Relaxed structures: Te2Se

A uniaxial stress strained Te2Se along [0001]. Positive strain is tensile. The atoms and the rest of the lattice relaxed, so that the only stress is the imposed one.

Te2Se (P63mc), relaxed in HSE06+D3 (VASP):
{"group": "P6_3mc", "cell": {"a": 4.04, "c": 12.798}, "sites": [["Se", "2b", "1/3", "2/3", 0.2692], ["Te", "2a", 0, 0, 0.001], ["Te", "2b", "1/3", "2/3", 0.6455]]}

Te2Se (P63mc), relaxed in r2SCAN+rVV10 (VASP):
{"group": "P6_3mc", "cell": {"a": 4.079, "c": 12.712}, "sites": [["Se", "2b", "1/3", "2/3", 0.2723], ["Te", "2a", 0, 0, 0.4979], ["Te", "2b", "1/3", "2/3", 0.6455]]}

Te2Se (P63mc), -1.5% uniaxial strain along [0001], relaxed in HSE06+D3 (VASP):
{"group": "P6_3mc", "cell": {"a": 4.047, "c": 12.61}, "sites": [["Se", "2b", "1/3", "2/3", 0.2709], ["Te", "2a", 0, 0, 0.4992], ["Te", "2b", "1/3", "2/3", 0.6456]]}

Te2Se (P63mc), -1.5% uniaxial strain along [0001], relaxed in rev-vdW-DF2 (VASP):
{"group": "P6_3mc", "cell": {"a": 4.117, "c": 12.181}, "sites": [["Se", "2b", "1/3", "2/3", 0.2799], ["Te", "2a", 0, 0, 0.4902], ["Te", "2b", "1/3", "2/3", 0.6456]]}

Te2Se (P63mc), -1.5% uniaxial strain along [0001], relaxed in r2SCAN+D3(BJ) (VASP):
{"group": "P6_3mc", "cell": {"a": 4.083, "c": 12.481}, "sites": [["Se", "2b", "1/3", "2/3", 0.2739], ["Te", "2a", 0, 0, 0.4962], ["Te", "2b", "1/3", "2/3", 0.6456]]}

Te2Se (P63mc), -1.5% uniaxial strain along [0001], relaxed in r2SCAN+rVV10 (VASP):
{"group": "P6_3mc", "cell": {"a": 4.091, "c": 12.521}, "sites": [["Se", "2b", "1/3", "2/3", 0.2738], ["Te", "2a", 0, 0, 0.4964], ["Te", "2b", "1/3", "2/3", 0.6456]]}

Te2Se (P63mc), +1.5% uniaxial strain along [0001], relaxed in HSE06+D3 (VASP):
{"group": "P6_3mc", "cell": {"a": 4.034, "c": 12.994}, "sites": [["Se", "2b", "1/3", "2/3", 0.2674], ["Te", "2a", 0, 0, 0.0028], ["Te", "2b", "1/3", "2/3", 0.6455]]}

Te2Se (P63mc), +1.5% uniaxial strain along [0001], relaxed in rev-vdW-DF2 (VASP):
{"group": "P6_3mc", "cell": {"a": 4.086, "c": 12.552}, "sites": [["Se", "2b", "1/3", "2/3", 0.2772], ["Te", "2a", 0, 0, 0.4931], ["Te", "2b", "1/3", "2/3", 0.6454]]}

Te2Se (P63mc), +1.5% uniaxial strain along [0001], relaxed in r2SCAN+D3(BJ) (VASP):
{"group": "P6_3mc", "cell": {"a": 4.062, "c": 12.862}, "sites": [["Se", "2b", "1/3", "2/3", 0.2709], ["Te", "2a", 0, 0, 0.4994], ["Te", "2b", "1/3", "2/3", 0.6454]]}

Te2Se (P63mc), +1.5% uniaxial strain along [0001], relaxed in r2SCAN+rVV10 (VASP):
{"group": "P6_3mc", "cell": {"a": 4.07, "c": 12.903}, "sites": [["Se", "2b", "1/3", "2/3", 0.2707], ["Te", "2a", 0, 0, 0.4996], ["Te", "2b", "1/3", "2/3", 0.6454]]}

Te2Se (P63mc), +3% uniaxial strain along [0001], relaxed in HSE06+D3 (VASP):
{"group": "P6_3mc", "cell": {"a": 4.03, "c": 13.186}, "sites": [["Se", "2b", "1/3", "2/3", 0.2656], ["Te", "2a", 0, 0, 0.0046], ["Te", "2b", "1/3", "2/3", 0.6455]]}

Te2Se (P63mc), +3% uniaxial strain along [0001], relaxed in rev-vdW-DF2 (VASP):
{"group": "P6_3mc", "cell": {"a": 4.075, "c": 12.738}, "sites": [["Se", "2b", "1/3", "2/3", 0.2755], ["Te", "2a", 0, 0, 0.4948], ["Te", "2b", "1/3", "2/3", 0.6454]]}

Te2Se (P63mc), +3% uniaxial strain along [0001], relaxed in r2SCAN+D3(BJ) (VASP):
{"group": "P6_3mc", "cell": {"a": 4.055, "c": 13.052}, "sites": [["Se", "2b", "1/3", "2/3", 0.2693], ["Te", "2a", 0, 0, 0.001], ["Te", "2b", "1/3", "2/3", 0.6454]]}

Te2Se (P63mc), +3% uniaxial strain along [0001], relaxed in r2SCAN+rVV10 (VASP):
{"group": "P6_3mc", "cell": {"a": 4.062, "c": 13.093}, "sites": [["Se", "2b", "1/3", "2/3", 0.2691], ["Te", "2a", 0, 0, 0.0012], ["Te", "2b", "1/3", "2/3", 0.6454]]}

Te2Se (P63mc), +3% uniaxial strain along [0001], other dimensions held, relaxed in HSE06+D3 (VASP):
{"group": "P6_3mc", "cell": {"a": 4.04, "c": 13.186}, "sites": [["Se", "2b", "1/3", "2/3", 0.2653], ["Te", "2a", 0, 0, 0.0049], ["Te", "2b", "1/3", "2/3", 0.6455]]}

Te2Se (P63mc), +3% uniaxial strain along [0001], other dimensions held, relaxed in rev-vdW-DF2 (VASP):
{"group": "P6_3mc", "cell": {"a": 4.099, "c": 12.738}, "sites": [["Se", "2b", "1/3", "2/3", 0.2746], ["Te", "2a", 0, 0, 0.4956], ["Te", "2b", "1/3", "2/3", 0.6454]]}

Te2Se (P63mc), +3% uniaxial strain along [0001], other dimensions held, relaxed in r2SCAN+D3(BJ) (VASP):
{"group": "P6_3mc", "cell": {"a": 4.072, "c": 13.052}, "sites": [["Se", "2b", "1/3", "2/3", 0.2687], ["Te", "2a", 0, 0, 0.0016], ["Te", "2b", "1/3", "2/3", 0.6454]]}

Te2Se (P63mc), +3% uniaxial strain along [0001], other dimensions held, relaxed in r2SCAN+rVV10 (VASP):
{"group": "P6_3mc", "cell": {"a": 4.079, "c": 13.093}, "sites": [["Se", "2b", "1/3", "2/3", 0.2685], ["Te", "2a", 0, 0, 0.0018], ["Te", "2b", "1/3", "2/3", 0.6454]]}
